Computed properties of VZr7N8 (P-3m1)

This crystal was derived from VMo7N8 (P3m1; itself made from MoN by substitution) by replacing Mo by Zr.

How was it computed?
The geometry is from PBEsol (VASP, 520 eV cutoff) under symmetry constraints. Values from the machine-learned potential SevenNet-0 follow a separate relaxation.

Computing times, on virtual CPUs of a shared server
Method | k-points | One run
PBEsol (VASP) | 7×7×6 | 3.7 min on 12 CPUs
SevenNet-0 | n/a | under 1 s on 1 CPU
One run is the wall time to compute the 16-atom cell from scratch, at fixed geometry with those k-points, plus any analysis of its bands, orbitals and charges, which differs between methods.

The density of states is a broadened average over interpolated bands, and can be 20% or more from the value at the Fermi level itself. The spins were started parallel, and another order may lie lower.

What does the calculation predict?
Property | PBEsol | SevenNet-0
Formation energy (eV/atom) | −1.508 | −1.283
Spin moment per atom (μB) | 0.12 | n/a
Volume per atom (Å³) | 11.89 | 12.28
Bulk modulus (GPa) | n/a | 233
Density of states within 0.4 eV of E_F (states/eV per atom) | 0.37 | n/a

It has no band gap in PBEsol, and the states at the Fermi level are mainly Zr d and V d.

What is known of its stability?
At 0 K, SevenNet-0 finds no imaginary vibration at the zone centre.

Where are the atoms?
The crystal is trigonal (P-3m1). Its primitive cell in POSCAR format:
VZr7N8
1.0
6.2609 0 0
-3.1304 5.4221 0
0 0 5.6053
N V Zr
8 1 7
Direct
0.8365 0.1635 0.7345
0.6731 0.8365 0.2472
0.1635 0.3269 0.2472
0.8365 0.6731 0.7345
0.3269 0.1635 0.7345
0.1635 0.8365 0.2472
0.6667 0.3333 0.2427
0.3333 0.6667 0.7391
0 0 0.4909
0.5 0.5 0.4909
0 0.5 0.9909
0.5 0 0.9909
0.5 0 0.4909
0 0.5 0.4909
0.5 0.5 0.9909
0 0 0.9909